MoRu6Co (Cmm2)

The starting structure is that of Ru (P6_3/mmc), with 1/8 of the Ru replaced by Mo and 1/8 of the Ru replaced by Co in one ordered arrangement.

Method
VASP relaxed the cell in r2SCAN, with PBE PAW potentials (Co, Mo_sv, Ru_pv), a 450 eV cutoff, Gaussian smearing of 0.1 eV. A copy was also relaxed with the machine-learned potential MACE-MPA-0.

Computing times, on virtual CPUs of a shared Intel Xeon server
Method | k-points | One run
r2SCAN (VASP) | 8×8×8 | not given
r2SCAN (GPAW) | 8×8×8 | 6 min on 8 CPUs
MS-B86bl (VASP) | 8×8×8 | not given
MACE-MPA-0 | n/a | under 1 s on 1 CPU
One run is the wall time to compute the 8-atom cell from scratch, at fixed geometry with those k-points, plus any analysis of its bands, orbitals and charges, which differs between methods.

The properties listed below are for a state with no moment on Co. The density of states is a broadened average over interpolated bands, and can be 20% or more from the value at the Fermi level itself.

Structure
The crystal is orthorhombic (Cmm2). Its primitive cell in POSCAR format:
MoRu6Co
1.0
4.2527 2.7047 0
-4.2527 2.7047 0
0 0 4.6627
Co Mo Ru
1 1 6
Direct
0.5 0.5 0.8362
0 0 0.831
0.7433 0.7433 0.3315
0.2514 0.7486 0.1623
0.2567 0.2567 0.3315
0.7486 0.2514 0.1623
0 0.5 0.6726
0.5 0 0.6726

Properties
Formation energy (eV/atom): r2SCAN gives 0.069, MACE-MPA-0 gives 0.017
Volume per atom (Å³): r2SCAN gives 13.41, MACE-MPA-0 gives 13.80
Bulk modulus (GPa): MACE-MPA-0 gives 315
Density of states at E_F (states/eV per atom): r2SCAN gives 0.94

It has no band gap in r2SCAN, and the states at the Fermi level are mainly Ru d.

Stability
At 0 K, MACE-MPA-0 finds no imaginary vibration in a supercell of 64 atoms. In r2SCAN it is unstable against its elements.